Relaxed structures: Ge5Si2C

One point defect at a time was put into Ge5Si2C: C vacancy; Ge-on-C antisite; F interstitial. The perfect cell has 32 atoms. Its lattice was held, and the atoms relaxed.

Ge5Si2C (Pm), relaxed in r2SCAN:
{"group": "Pm", "cell": {"a": 6.541, "b": 3.785, "c": 6.578, "beta": 109.7}, "sites": [["C", "1a", 0.4891, 0, 0.0006], ["Ge", "1a", 0.0039, 0, 0.5062], ["Ge", "1a", 0.6093, 0, 0.3364], ["Ge", "1b", 0.009, 0.5, 0.0007], ["Ge", "1b", 0.494, 0.5, 0.4959], ["Ge", "1b", 0.6032, 0.5, 0.8939], ["Si", "1a", 0.1697, 0, 0.8927], ["Si", "1b", 0.1217, 0.5, 0.3736]]}

Ge5Si2C (Pm), relaxed in PBEsol:
{"group": "Pm", "cell": {"a": 6.525, "b": 3.778, "c": 6.57, "beta": 109.6}, "sites": [["C", "1b", 0.4907, 0.5, 0.0002], ["Ge", "1a", 0.008, 0, 0.9989], ["Ge", "1a", 0.4945, 0, 0.497], ["Ge", "1a", 0.6015, 0, 0.8957], ["Ge", "1b", 0.0037, 0.5, 0.5077], ["Ge", "1b", 0.6084, 0.5, 0.3343], ["Si", "1a", 0.1209, 0, 0.3724], ["Si", "1b", 0.1722, 0.5, 0.8938]]}

A neutral C vacancy in Ge5Si2C (Pm), 32-atom cell, relaxed in r2SCAN:
31
Lattice="0 -7.5697 0 4.3423 -3.7848 6.1802 -8.7395 0 6.2187" pbc="T T T"
Ge -0.03 -3.717 0.107
Ge -0.03 -0.068 0.107
Si 0.13 -7.494 2.421
Si 0.13 -3.86 2.421
Ge -1.106 -5.677 3.218
Ge -0.906 -1.892 3.222
Si -0.777 -9.462 5.638
Ge -4.494 -7.757 5.597
Ge 1.947 -7.5 5.568
Si -0.888 -5.677 5.611
Ge 1.947 -3.855 5.568
Ge -4.494 -3.597 5.597
Si -7.377 -1.892 5.629
C 0.967 -5.677 6.227
C -5.494 -1.892 6.233
C 1.032 -9.462 6.277
Ge -2.117 -7.61 6.284
Ge -2.117 -3.744 6.284
Ge -5.603 -5.677 6.57
Ge 0.996 -9.462 8.346
Ge 1.144 -5.677 8.291
Ge -5.521 -1.892 8.305
Si -2.326 -7.482 8.604
Si -2.326 -3.872 8.604
Ge -3.305 -9.462 9.321
Ge -0.086 -7.495 9.311
Ge -6.32 -7.275 9.263
Ge -6.32 -4.08 9.263
Ge -0.086 -3.859 9.311
Ge -3.625 -5.677 9.468
Si -3.429 -9.462 11.688

A neutral C vacancy in Ge5Si2C (Pm), 32-atom cell, relaxed in PBEsol:
31
Lattice="0 -7.5569 0 4.3356 -3.7784 6.1787 -8.7145 0 6.2093" pbc="T T T"
Ge -0.04 -3.704 0.112
Ge -0.04 -0.075 0.112
Si 0.169 -7.479 2.435
Si 0.169 -3.857 2.435
Ge -1.099 -5.668 3.216
Ge -0.89 -1.889 3.219
Ge 1.923 -7.49 5.549
Ge 1.923 -3.845 5.549
Si -0.763 -9.446 5.636
Ge -4.491 -7.746 5.603
Si -0.881 -5.668 5.612
Ge -4.491 -3.59 5.603
Si -7.349 -1.889 5.611
C 0.966 -5.668 6.216
C -5.481 -1.889 6.223
C 1.045 -9.446 6.261
Ge -2.113 -7.602 6.279
Ge -2.113 -3.734 6.279
Ge -5.585 -5.668 6.63
Ge 1.001 -9.446 8.318
Ge 1.165 -5.668 8.267
Ge -5.556 -1.889 8.294
Si -2.326 -7.455 8.601
Si -2.326 -3.88 8.601
Ge -6.229 -7.176 9.221
Ge -6.229 -4.159 9.221
Ge -3.313 -9.446 9.314
Ge -0.086 -7.478 9.312
Ge -0.086 -3.857 9.312
Ge -3.686 -5.668 9.453
Si -3.405 -9.446 11.689

A neutral Ge-on-C antisite in Ge5Si2C (Pm), 32-atom cell, relaxed in r2SCAN:
32
Lattice="0 -7.5697 0 4.3423 -3.7848 6.1802 -8.7395 0 6.2187" pbc="T T T"
Si -0.019 -7.566 2.311
Si -0.019 -3.789 2.311
Ge 2.123 -7.637 3.128
Ge -1.083 -5.677 3.13
Ge 2.123 -3.718 3.128
Ge -1.078 -1.892 3.136
Ge -4.436 -7.793 5.472
Si -0.884 -5.677 5.509
Ge -4.436 -3.562 5.472
Si -7.342 -1.892 5.548
Si -0.778 -9.462 5.551
Ge 1.929 -7.566 5.562
Ge 1.929 -3.788 5.562
C 0.957 -5.677 6.145
Ge -2.09 -7.612 6.199
Ge 4.32 -7.494 6.18
Ge -5.513 -5.677 6.219
Ge 4.32 -3.861 6.18
Ge -2.09 -3.742 6.199
C -5.489 -1.892 6.175
C 1.03 -9.462 6.253
Ge 1.064 -5.677 8.194
Ge -5.483 -1.892 8.24
Ge 1.052 -9.462 8.312
Si -2.214 -7.567 8.511
Si -2.214 -3.787 8.511
Ge -5.49 -5.677 8.656
Ge -0.031 -7.526 9.223
Ge -0.031 -3.829 9.223
Ge -3.32 -9.462 9.255
Ge -3.225 -5.677 9.388
Si -3.43 -9.462 11.602

A neutral Ge-on-C antisite in Ge5Si2C (Pm), 32-atom cell, relaxed in PBEsol:
32
Lattice="0 -7.5569 0 4.3356 -3.7784 6.1787 -8.7145 0 6.2093" pbc="T T T"
Si -0.018 -7.555 2.303
Si -0.018 -3.78 2.303
Ge 2.119 -7.638 3.139
Ge -1.08 -5.668 3.132
Ge 2.119 -3.698 3.139
Ge -1.079 -1.889 3.141
Ge -4.423 -7.787 5.467
Si -0.869 -5.668 5.506
Ge -4.423 -3.548 5.467
Si -7.305 -1.889 5.543
Si -0.753 -9.446 5.55
Ge 1.909 -7.555 5.572
Ge 1.909 -3.781 5.572
C 0.965 -5.668 6.132
Ge -2.077 -7.602 6.187
Ge 4.304 -7.468 6.17
Ge -5.498 -5.668 6.215
Ge 4.304 -3.868 6.17
Ge -2.077 -3.734 6.187
C -5.463 -1.889 6.166
C 1.046 -9.446 6.254
Ge 1.07 -5.668 8.172
Ge -5.46 -1.889 8.217
Ge 1.055 -9.446 8.3
Si -2.206 -7.554 8.498
Si -2.206 -3.781 8.498
Ge -5.48 -5.668 8.657
Ge -0.024 -7.509 9.217
Ge -0.024 -3.826 9.217
Ge -3.307 -9.446 9.253
Ge -3.214 -5.668 9.386
Si -3.425 -9.446 11.597

A neutral F interstitial in Ge5Si2C (Pm), 32-atom cell, relaxed in r2SCAN:
33
Lattice="0 -7.5697 0 4.3423 -3.7848 6.1802 -8.7395 0 6.2187" pbc="T T T"
Si -0.017 -7.566 2.306
Si -0.017 -3.788 2.306
Ge -1.083 -5.677 3.147
Ge -1.083 -1.892 3.135
F 3.164 -5.677 4.743
Si -0.834 -9.462 5.535
Ge -4.554 -7.57 5.542
Ge 2.01 -7.525 5.52
Si -0.871 -5.677 5.55
Ge -4.554 -3.785 5.542
Ge 2.01 -3.829 5.52
Si -7.363 -5.677 5.556
Si -7.376 -1.892 5.554
C 0.983 -9.462 6.202
Ge -8.66 -7.551 6.223
Ge -2.153 -7.582 6.189
C -5.522 -5.677 6.193
C 0.95 -5.677 6.229
Ge -8.66 -3.804 6.223
Ge -2.153 -3.773 6.189
C -5.524 -1.892 6.197
Ge 1.051 -9.462 8.243
Ge -5.485 -5.677 8.257
Ge 1.029 -5.677 8.276
Ge -5.49 -1.892 8.256
Si -2.216 -7.572 8.498
Si -2.216 -3.782 8.498
Ge -3.291 -9.462 9.341
Ge -6.588 -7.582 9.277
Ge -0.052 -7.581 9.274
Ge -3.277 -5.677 9.335
Ge -6.588 -3.773 9.277
Ge -0.052 -3.773 9.274

A neutral F interstitial in Ge5Si2C (Pm), 32-atom cell, relaxed in PBEsol:
33
Lattice="0 -7.5569 0 4.3356 -3.7784 6.1787 -8.7145 0 6.2093" pbc="T T T"
Si -0.015 -7.552 2.299
Si -0.015 -3.783 2.299
Ge 2.152 -7.563 3.071
Ge 2.152 -3.773 3.071
Ge -1.08 -1.889 3.138
Ge -1.081 -5.668 3.152
F 3.207 -5.668 4.721
Si -0.822 -9.446 5.533
Ge -4.557 -7.558 5.547
Ge 1.988 -7.525 5.534
Ge -4.557 -3.777 5.547
Ge 1.988 -3.811 5.534
Si -7.346 -1.889 5.548
Si -7.335 -5.668 5.551
Si -0.855 -5.668 5.551
C 0.992 -9.446 6.198
Ge -2.149 -7.569 6.17
Ge -8.644 -7.541 6.201
C -5.499 -5.668 6.18
C 0.964 -5.668 6.221
Ge -8.644 -3.794 6.201
Ge -2.149 -3.766 6.17
C -5.501 -1.889 6.19
Ge 1.052 -9.446 8.235
Ge -5.464 -5.668 8.234
Ge -5.476 -1.889 8.24
Ge 1.031 -5.668 8.262
Si -2.208 -7.561 8.483
Si -2.208 -3.774 8.483
Ge -3.283 -9.446 9.34
Ge -0.046 -7.567 9.276
Ge -3.265 -5.668 9.332
Ge -0.046 -3.768 9.276
